Computed properties of RhPt2Al2 (Cmmm)

The starting structure is a calculated one from the Alexandria database (agm005854510).

Method
r2SCAN: meta-GGA DFT (VASP), gave the structure
HSE06: hybrid DFT (VASP), at the r2SCAN geometry
PBEsol: plane-wave DFT (VASP), relaxed for itself
PET-OMat-S: machine-learned potential, relaxed for itself

Computing times, on virtual CPUs of a shared Intel Xeon server
Method | k-points | One run
r2SCAN (VASP) | 14×14×14 | not given
r2SCAN (GPAW) | 14×14×14 | 10 min on 8 CPUs
PBEsol (VASP) | 14×14×14 | not given
MGGAC (VASP) | 14×14×14 | not given
revTPSS (VASP) | 14×14×14 | not given
HSE06 (VASP) | 14×14×14 | not given
PET-OMat-S | n/a | under 1 s on 1 CPU
PBEsol+DMFT (w2dynamics) | 12×12×12 | not given
One run is the wall time to compute the 5-atom cell from scratch, at fixed geometry with those k-points, plus any analysis of its bands, orbitals and charges, which differs between methods. HSE06 (VASP) takes its exact exchange from every second k-point along each axis. DMFT's k-points and times are for primitive cells, which can have fewer atoms, and one run covers its bands and all the iterations of its loop.

HSE06 tends to make a metal's bands too wide and its moments too large, so a GGA is often nearer to measurement. The density of states is a broadened average over interpolated bands, and can be 20% or more from the value at the Fermi level itself.

Properties
Formation energy (eV/atom): r2SCAN gives −0.978, PBEsol gives −0.888, PET-OMat-S gives −0.904
Volume per atom (Å³): r2SCAN gives 14.45, PBEsol gives 14.31, PET-OMat-S gives 14.81
Bulk modulus (GPa): PET-OMat-S gives 178
Density of states within 0.4 eV of E_F (states/eV per atom): r2SCAN gives 0.25, HSE06 gives 0.18, PBEsol gives 0.27

It has no band gap in r2SCAN. It has none in HSE06 either. Dynamical mean-field theory (PBEsol+DMFT in w2dynamics; U = 4.5 eV and J = 0.67 eV on Rh d) describes the paramagnet at 600 K. Such results depend on U and J. The paramagnet is a Fermi liquid. It has a mass enhancement of 1.0 and no large unscreened d moment.

Stability
At 0 K, PET-OMat-S finds no imaginary vibration in a supercell of 80 atoms.

Structure
data_RhPt2Al2
_symmetry_space_group_name_H-M 'Cmmm'
_symmetry_Int_Tables_number 65
_cell_length_a 2.917
_cell_length_b 16.763
_cell_length_c 2.956
_cell_angle_alpha 90
_cell_angle_beta 90
_cell_angle_gamma 90
loop_
_atom_site_label
_atom_site_fract_x
_atom_site_fract_y
_atom_site_fract_z
Al1 0 0.4083 0.5
Rh1 0 0 0
Pt1 0 0.1786 0